Relaxed structures: SnO2

In SnO2, every O atom was replaced by S or Se. Each began in the structure of SnO2, and the atoms and the lattice relaxed within its symmetry.

SnS2 (P6222), unstable to distortion according to a learned potential, relaxed in PBE (VASP):
{"group": "P6_222", "cell": {"a": 7.056, "c": 7.755}, "sites": [["S", "6j", 0.1622, 0.3244, 0.5], ["Sn", "3c", 0, 0.5, "2/3"]]}

SnS2 (P6222), unstable to distortion according to a learned potential, relaxed in PBEsol (CP2K):
{"group": "P6_222", "cell": {"a": 6.88, "c": 7.961}, "sites": [["S", "6j", 0.155, 0.3099, 0.5], ["Sn", "3c", 0, 0.5, "2/3"]]}

SnSe2 (P6222), relaxed in PBE (VASP):
{"group": "P6_222", "cell": {"a": 7.483, "c": 8.021}, "sites": [["Se", "6j", 0.1587, 0.3173, 0.5], ["Sn", "3c", 0, 0.5, "2/3"]]}

SnSe2 (P6222), relaxed in PBEsol (CP2K):
{"group": "P6_222", "cell": {"a": 7.336, "c": 8.151}, "sites": [["Se", "6j", 0.1528, 0.3056, 0.5], ["Sn", "3c", 0, 0.5, "2/3"]]}
